Relaxed structures: MgCd7S4Se4

In MgCd7S4Se4, one Cd atom in 14 (site 2 of 7) was replaced by Zn or In. All runs used one cell of 32 atoms, in which the atoms and the lattice relaxed.

MgCd7S4Se4 (P1), relaxed in r2SCAN+D4:
32
Lattice="-7.7766 -2.1106 -0.0017 0 8.4424 0.0004 -0.9068 -2.1112 -12.89" pbc="T T T"
S -4.38 -2.112 -12.002
S -4.379 2.11 -12.001
Se -8.478 -2.111 -11.419
Se -8.478 2.11 -11.419
Cd -2.141 -2.111 -10.805
Cd -2.141 2.11 -10.805
Cd -6.145 -2.111 -10.161
Cd -6.145 2.11 -10.161
S -5.996 -0.001 -8.73
S -5.996 4.22 -8.73
Se -2.559 2.11 -8.201
Se -2.559 6.332 -8.201
Mg -3.85 0 -7.546
Mg -3.85 4.221 -7.546
Cd -7.94 -0.001 -7.075
Cd -7.94 4.22 -7.075
Se -7.763 -2.112 -5.511
Se -7.763 2.11 -5.51
Se -4.122 0 -5
Se -4.122 4.222 -5
Cd -5.467 2.111 -4.228
Cd -5.467 6.332 -4.228
Cd -1.858 0 -3.653
Cd -1.858 4.221 -3.653
S -1.701 2.11 -2.229
S -1.701 6.331 -2.229
S -5.874 2.111 -1.734
S -5.874 6.332 -1.734
Cd -7.171 0 -1.132
Cd -7.171 4.221 -1.132
Cd -3.614 2.11 -0.537
Cd -3.614 6.332 -0.537

Zn substituting for Cd (site 2 of 7) in MgCd7S4Se4 (P1), 1 in 14, relaxed in r2SCAN:
32
Lattice="-7.7595 -2.1051 -0.0063 -0.0015 8.4259 0.0003 -0.9122 -2.1068 -12.8872" pbc="T T T"
S -4.404 -2.109 -12.05
S -4.357 2.109 -11.995
Se -8.438 2.115 -11.583
Se -8.456 -2.112 -11.413
Cd -2.149 -2.131 -10.869
Cd -2.105 2.132 -10.827
Cd -6.12 -2.109 -10.158
Cd -6.164 2.11 -10.2
S -5.983 0.013 -8.738
S -5.992 4.2 -8.735
Se -2.545 2.111 -8.216
Se -2.57 6.316 -8.248
Mg -3.844 0.004 -7.521
Mg -3.847 4.209 -7.538
Cd -7.919 0.006 -7.072
Cd -7.949 4.207 -7.095
Se -7.762 -2.115 -5.519
Se -7.718 2.116 -5.511
Se -4.067 4.231 -4.977
Se -4.133 -0.013 -4.944
Cd -5.44 2.144 -4.181
Cd -5.495 6.285 -4.191
Cd -1.841 -0.026 -3.622
Cd -1.795 4.24 -3.617
S -1.715 2.105 -2.22
S -1.565 6.324 -2.145
S -5.975 2.229 -1.695
S -5.946 6.197 -1.691
Cd -7.159 -0.007 -1.128
Zn -7.171 4.219 -1.14
Cd -3.667 2.136 -0.556
Cd -3.617 6.29 -0.57

Zn substituting for Cd (site 2 of 7) in MgCd7S4Se4 (P1), 1 in 14, relaxed in PBEsol:
32
Lattice="-7.6971 -2.0879 -0.0118 -0.0013 8.3562 0.0007 -0.9139 -2.09 -12.7934" pbc="T T T"
S -4.377 -2.092 -11.966
S -4.334 2.09 -11.914
Se -8.38 2.097 -11.506
Se -8.396 -2.094 -11.34
Cd -2.142 -2.113 -10.798
Cd -2.1 2.114 -10.758
Cd -6.081 -2.092 -10.093
Cd -6.126 2.091 -10.134
S -5.952 0.012 -8.689
S -5.962 4.164 -8.687
Se -2.513 2.093 -8.167
Se -2.54 6.263 -8.198
Mg -3.821 0.004 -7.466
Mg -3.826 4.174 -7.485
Cd -7.855 0.005 -7.024
Cd -7.886 4.171 -7.046
Se -7.703 -2.098 -5.481
Se -7.659 2.097 -5.473
Se -4.103 -0.013 -4.895
Se -4.036 4.196 -4.927
Cd -5.457 6.234 -4.155
Cd -5.402 2.126 -4.146
Cd -1.829 -0.026 -3.591
Cd -1.782 4.205 -3.585
S -1.7 2.087 -2.203
S -1.556 6.271 -2.129
S -5.924 2.206 -1.682
S -5.896 6.151 -1.677
Cd -7.103 -0.007 -1.127
Zn -7.111 4.184 -1.14
Cd -3.636 2.117 -0.556
Cd -3.589 6.24 -0.568

Zn substituting for Cd (site 2 of 7) in MgCd7S4Se4 (P1), 1 in 14, relaxed in r2SCAN+D4:
32
Lattice="-7.731 -2.0969 -0.0075 -0.0016 8.3934 0.0003 -0.9108 -2.0987 -12.8371" pbc="T T T"
S -4.392 -2.102 -12.007
S -4.344 2.101 -11.95
Se -8.407 2.108 -11.537
Se -8.425 -2.104 -11.368
Cd -2.146 -2.123 -10.831
Cd -2.099 2.124 -10.786
Cd -6.142 2.102 -10.159
Cd -6.097 -2.101 -10.118
S -5.961 0.013 -8.704
S -5.971 4.184 -8.701
Se -2.539 2.103 -8.184
Se -2.567 6.292 -8.219
Mg -3.832 0.004 -7.49
Mg -3.835 4.193 -7.508
Cd -7.926 4.191 -7.073
Cd -7.893 0.007 -7.048
Se -7.736 -2.107 -5.499
Se -7.689 2.108 -5.491
Se -4.047 4.216 -4.958
Se -4.117 -0.014 -4.925
Cd -5.417 2.137 -4.165
Cd -5.476 6.26 -4.176
Cd -1.834 -0.026 -3.605
Cd -1.785 4.224 -3.6
S -1.708 2.096 -2.209
S -1.559 6.3 -2.134
S -5.955 2.221 -1.689
S -5.926 6.173 -1.685
Cd -7.13 -0.007 -1.125
Zn -7.144 4.203 -1.136
Cd -3.655 2.128 -0.556
Cd -3.606 6.265 -0.572

In substituting for Cd (site 2 of 7) in MgCd7S4Se4 (P1), 1 in 14, relaxed in r2SCAN:
32
Lattice="-7.8531 -2.1301 -0.0067 0.002 8.5129 -0.0011 -0.9254 -2.1268 -12.9421" pbc="T T T"
S -4.419 2.131 -12.051
S -4.408 -2.124 -12.015
Se -8.565 -2.129 -11.457
Se -8.557 2.123 -11.484
Cd -2.155 -2.121 -10.823
Cd -2.17 2.119 -10.842
Cd -6.212 -2.127 -10.195
Cd -6.192 2.128 -10.199
S -6.059 0.002 -8.768
S -6.062 4.255 -8.767
Se -2.585 2.133 -8.229
Se -2.579 6.378 -8.214
Mg -3.888 0 -7.599
Mg -3.898 4.255 -7.583
Cd -8.019 0 -7.108
Cd -8.014 4.255 -7.097
Se -7.845 -2.126 -5.536
Se -7.856 2.123 -5.534
Se -4.173 0.005 -5.042
Se -4.197 4.252 -5.023
Cd -5.525 -2.113 -4.27
Cd -5.539 2.115 -4.268
Cd -1.901 0.016 -3.691
Cd -1.913 4.238 -3.693
S -1.752 6.382 -2.259
S -1.724 2.129 -2.248
S -5.905 2.084 -1.737
S -5.912 6.425 -1.744
In -7.225 4.254 -1.202
Cd -7.274 0 -1.136
Cd -3.621 2.113 -0.521
Cd -3.646 6.405 -0.511

In substituting for Cd (site 2 of 7) in MgCd7S4Se4 (P1), 1 in 14, relaxed in PBEsol:
32
Lattice="-7.7903 -2.1119 -0.0125 0.0014 8.4425 -0.0011 -0.9274 -2.1091 -12.8473" pbc="T T T"
S -4.396 2.113 -11.969
S -4.387 -2.106 -11.938
Se -8.505 -2.111 -11.386
Se -8.503 2.106 -11.396
Cd -2.155 -2.098 -10.754
Cd -2.167 2.097 -10.771
Cd -6.173 -2.109 -10.132
Cd -6.152 2.11 -10.133
S -6.03 0.001 -8.72
S -6.033 4.221 -8.72
Se -2.554 2.115 -8.176
Se -2.548 6.326 -8.164
Mg -3.867 -0.001 -7.544
Mg -3.876 4.22 -7.532
Cd -7.955 0 -7.061
Cd -7.95 4.22 -7.051
Se -7.785 -2.108 -5.5
Se -7.794 2.107 -5.499
Se -4.143 0.005 -4.988
Se -4.162 4.219 -4.973
Cd -5.489 -2.098 -4.236
Cd -5.5 2.102 -4.235
Cd -1.883 0.015 -3.659
Cd -1.892 4.203 -3.662
S -1.714 2.111 -2.231
S -1.728 6.329 -2.242
S -5.863 2.068 -1.727
S -5.864 6.374 -1.732
In -7.165 4.222 -1.184
Cd -7.223 -0.001 -1.137
Cd -3.597 2.098 -0.523
Cd -3.613 6.349 -0.512

In substituting for Cd (site 2 of 7) in MgCd7S4Se4 (P1), 1 in 14, relaxed in r2SCAN+D4:
32
Lattice="-7.8252 -2.1226 -0.0076 0.0024 8.4814 -0.001 -0.9236 -2.119 -12.8915" pbc="T T T"
S -4.393 -2.117 -11.968
S -4.407 2.123 -12.007
Se -8.534 -2.122 -11.411
Se -8.526 2.114 -11.438
Cd -2.148 -2.114 -10.78
Cd -2.166 2.112 -10.802
Cd -6.19 -2.119 -10.155
Cd -6.17 2.12 -10.158
S -6.038 0.001 -8.733
S -6.04 4.239 -8.733
Se -2.579 2.125 -8.197
Se -2.573 6.353 -8.18
Mg -3.875 0 -7.572
Mg -3.885 4.239 -7.553
Cd -7.994 -0.001 -7.084
Cd -7.987 4.238 -7.071
Se -7.818 -2.118 -5.515
Se -7.83 2.114 -5.513
Se -4.156 0.006 -5.026
Se -4.182 4.235 -5.004
Cd -5.505 -2.104 -4.255
Cd -5.521 2.105 -4.252
Cd -1.894 0.015 -3.674
Cd -1.908 4.223 -3.677
S -1.719 2.121 -2.238
S -1.745 6.358 -2.249
S -5.883 2.071 -1.731
S -5.889 6.406 -1.739
In -7.195 4.239 -1.199
Cd -7.251 -0.001 -1.132
Cd -3.609 2.104 -0.52
Cd -3.632 6.382 -0.51
